Relaxed structures: Ti4Nb2CN5

In Ti4Nb2CN5, one N atom in 15 (site 3 of 3) was replaced by O or Cl. All runs used one cell of 36 atoms, in which the atoms and the lattice relaxed.

Ti4Nb2CN5 (C2/m), relaxed in HSE06:
{"group": "C2/m", "cell": {"a": 10.077, "b": 3.018, "c": 8.568, "beta": 115.22}, "sites": [["C", "2c", 0, 0, 0.5], ["N", "2a", 0, 0, 0], ["N", "4i", 0.1734, 0.5, 0.3364], ["N", "4i", 0.1775, 0.5, 0.8389], ["Nb", "4i", 0.0015, 0, 0.7477], ["Ti", "4i", 0.1624, 0.5, 0.0811], ["Ti", "4i", 0.1633, 0.5, 0.5815]]}

O substituting for N (site 3 of 3) in Ti4Nb2CN5 (C2/m), 1 in 15, relaxed in r2SCAN:
36
Lattice="5.079 -4.5598 0.0024 5.079 4.5598 0.0024 -3.6902 0 7.8052" pbc="T T T"
N 5.085 -1.52 0.004
Ti 6.437 -3.059 0.632
Ti 6.437 0.02 0.632
Ti 6.449 3.04 0.628
N 7.773 -1.52 1.281
N 2.692 0.001 1.26
N 7.771 1.519 1.262
Nb 4.146 -4.549 1.982
Nb 4.12 -1.52 1.985
Nb 4.146 1.51 1.982
N 0.514 -1.52 2.618
N 5.589 -0.008 2.632
N 0.51 1.528 2.63
Ti 1.918 3.04 3.179
Ti 1.865 -3.047 3.266
Ti 1.865 0.007 3.266
C 3.24 -1.52 3.907
C 8.302 -0.009 3.906
C 3.223 1.529 3.904
Ti 4.552 -3.088 4.518
Ti 4.552 0.049 4.518
Ti 4.585 3.04 4.552
O 5.979 -1.52 5.211
N 0.874 0.013 5.186
N 5.953 1.507 5.188
Nb 2.34 -1.52 5.819
Nb -2.676 0.072 5.863
Nb 2.403 1.448 5.866
N -1.315 -1.52 6.541
N 3.796 -0.013 6.545
N -1.283 1.532 6.543
Ti 0.028 -3.026 7.164
Ti 0.028 -0.014 7.164
Ti 5.009 -1.52 7.263
N 1.373 1.539 7.794
N 1.373 4.541 7.794

O substituting for N (site 3 of 3) in Ti4Nb2CN5 (C2/m), 1 in 15, relaxed in PBEsol:
36
Lattice="5.0411 -4.5295 -0.0011 5.0411 4.5295 -0.0011 -3.668 0 7.7554" pbc="T T T"
N 5.044 -1.51 0
Ti 6.39 -3.037 0.625
Ti 6.39 0.018 0.625
Ti 6.397 3.02 0.617
N 7.713 -1.51 1.269
N 2.675 -0.001 1.256
N 7.716 1.511 1.254
Nb 4.117 -4.523 1.954
Nb 4.099 -1.51 1.958
Nb 4.117 1.503 1.954
N 0.507 -1.51 2.603
N 5.544 -0.007 2.612
N 0.503 1.517 2.613
Ti 1.844 -3.026 3.24
Ti 1.844 0.006 3.24
Ti 1.896 3.02 3.16
C 3.21 -1.51 3.877
C 3.198 1.519 3.875
C 3.198 4.521 3.875
Ti 4.519 -3.067 4.488
Ti 4.519 0.047 4.488
Ti 4.556 3.02 4.522
N 0.869 0.012 5.149
N 5.91 1.498 5.148
O 5.927 -1.51 5.166
Nb 2.312 -1.51 5.792
Nb -2.671 0.058 5.833
Nb 2.37 1.452 5.832
N -1.303 -1.51 6.497
N 3.757 -0.01 6.494
N -1.284 1.519 6.495
Ti 0.022 -3.011 7.116
Ti 0.022 -0.008 7.116
Ti 4.976 -1.51 7.211
N 6.399 -0.017 7.74
N 1.358 1.527 7.741

O substituting for N (site 3 of 3) in Ti4Nb2CN5 (C2/m), 1 in 15, relaxed in HSE06:
36
Lattice="5.0513 -4.5308 0.0061 5.0513 4.5308 0.0061 -3.6644 0 7.7493" pbc="T T T"
N 5.065 -1.51 0.009
Ti 6.398 -3.049 0.631
Ti 6.398 0.029 0.631
Ti 6.404 3.021 0.617
N 2.669 0.003 1.249
N 7.728 -1.51 1.278
N 7.72 1.507 1.255
Nb 4.093 -1.51 1.971
Nb -0.913 0.009 1.964
Nb 4.138 1.501 1.97
N 0.526 -1.51 2.607
N 5.569 -0.01 2.624
N 0.517 1.52 2.618
Ti 1.91 3.021 3.155
Ti 1.859 -3.027 3.25
Ti 1.859 0.007 3.25
C 3.226 -1.51 3.885
C 8.257 -0.008 3.884
C 3.206 1.518 3.878
Ti 4.527 -3.07 4.485
Ti 4.527 0.05 4.485
Ti 4.552 3.021 4.522
N 0.863 0.015 5.146
O 5.95 -1.51 5.178
N 5.914 1.495 5.152
Nb 2.328 -1.51 5.778
Nb -2.654 0.077 5.833
Nb 2.397 1.434 5.839
N -1.293 -1.51 6.5
N 3.79 -0.016 6.507
N -1.261 1.527 6.501
Ti 0.043 -3.003 7.115
Ti 0.043 -0.018 7.115
Ti 4.975 -1.51 7.22
N 6.414 -0.023 7.746
N 1.363 1.534 7.74

Cl substituting for N (site 3 of 3) in Ti4Nb2CN5 (C2/m), 1 in 15, relaxed in r2SCAN:
36
Lattice="5.1449 -4.5997 0.0031 5.1449 4.5997 0.0031 -3.737 0 7.8759" pbc="T T T"
N 5.165 -1.533 0.012
Ti 6.519 0.042 0.631
Ti 1.374 1.492 0.628
Ti 6.549 3.066 0.626
N 7.864 -1.533 1.299
N 2.74 0.005 1.273
N 7.885 1.528 1.276
Nb 4.144 -1.533 2.009
Nb -0.934 -0.001 1.995
Nb 4.211 1.534 1.998
N 0.518 -1.533 2.646
N 5.63 0 2.636
N 0.485 1.533 2.633
Ti 1.987 3.066 3.068
Ti 1.862 0.011 3.297
Ti 7.006 1.523 3.3
C 3.273 -1.533 3.935
C 8.354 -0.043 3.934
C 3.209 1.577 3.931
Ti 4.524 -3.218 4.49
Ti 4.524 0.152 4.49
Ti 4.616 3.066 4.605
N 0.884 0.003 5.231
N 6.029 1.53 5.234
Cl 6.057 -1.533 5.256
Nb 2.395 -1.533 5.858
Nb 2.518 -4.4 5.995
Nb 2.519 1.333 5.995
N -1.341 -1.533 6.598
N 3.91 -0.06 6.631
N -1.234 1.593 6.628
Ti 0.07 -3.049 7.223
Ti 0.07 -0.018 7.223
Ti -0.114 3.066 7.476
N 1.406 1.552 7.877
N 1.406 4.581 7.877

Cl substituting for N (site 3 of 3) in Ti4Nb2CN5 (C2/m), 1 in 15, relaxed in PBEsol:
36
Lattice="5.1016 -4.5687 -0.0005 5.1016 4.5687 -0.0005 -3.711 0 7.8225" pbc="T T T"
N 5.118 -1.523 0.005
Ti 6.47 0.034 0.628
Ti 1.368 1.489 0.628
Ti 6.487 3.046 0.627
N 7.797 -1.523 1.286
N 2.717 0.003 1.268
N 7.819 1.519 1.268
Nb 4.125 -1.523 1.973
Nb -0.93 -0.002 1.972
Nb 4.172 1.525 1.972
N 0.51 -1.523 2.63
N 5.58 0.002 2.616
N 0.479 1.521 2.617
Ti 7.054 -1.523 3.05
Ti 1.845 0.011 3.265
Ti 6.946 1.512 3.265
C 3.241 -1.523 3.904
C 8.282 -0.046 3.9
C 3.181 1.569 3.9
Ti 4.488 -3.194 4.461
Ti 4.488 0.148 4.461
Ti 4.59 3.046 4.565
Cl 5.993 -1.523 5.212
N 0.883 0.004 5.195
N 5.984 1.519 5.194
Nb 2.363 -1.523 5.834
Nb -2.61 0.175 5.951
Nb 2.491 1.348 5.95
N -1.326 -1.523 6.553
N 3.865 -0.057 6.571
N -1.237 1.58 6.572
Ti 0.05 -3.033 7.178
Ti 0.05 -0.013 7.178
Ti -0.109 3.046 7.416
N 1.391 1.539 7.817
N 1.391 4.553 7.817

Cl substituting for N (site 3 of 3) in Ti4Nb2CN5 (C2/m), 1 in 15, relaxed in HSE06:
36
Lattice="5.1187 -4.5701 0.0037 5.1187 4.5701 0.0037 -3.717 0 7.8299" pbc="T T T"
N 5.152 -1.523 0.011
Ti 6.488 0.05 0.631
Ti 1.369 1.473 0.627
Ti 6.507 3.047 0.583
N 7.822 -1.523 1.293
N 2.724 0.009 1.26
N 7.843 1.514 1.264
Nb 4.105 -1.523 2.009
Nb -0.917 -0.014 1.979
Nb 4.202 1.537 1.982
N 0.522 -1.523 2.641
N 5.606 -0.003 2.626
N 0.487 1.526 2.622
Ti 1.988 3.047 3.05
Ti 1.851 0.002 3.284
Ti 6.969 1.521 3.288
C 3.261 -1.523 3.916
C 8.309 -0.041 3.914
C 3.19 1.564 3.91
Ti 4.502 -3.2 4.442
Ti 4.502 0.153 4.442
Ti 4.573 3.047 4.606
Cl 6.027 -1.523 5.226
N 0.872 0.007 5.201
N 5.991 1.517 5.204
Nb 2.39 -1.523 5.797
Nb -2.614 0.195 5.987
Nb 2.504 1.328 5.991
N -1.314 -1.523 6.562
N 3.892 -0.063 6.593
N -1.227 1.587 6.589
Ti 0.09 -3.033 7.174
Ti 0.09 -0.014 7.174
Ti 4.984 -1.523 7.44
N 1.384 1.553 7.833
N 1.384 4.541 7.833
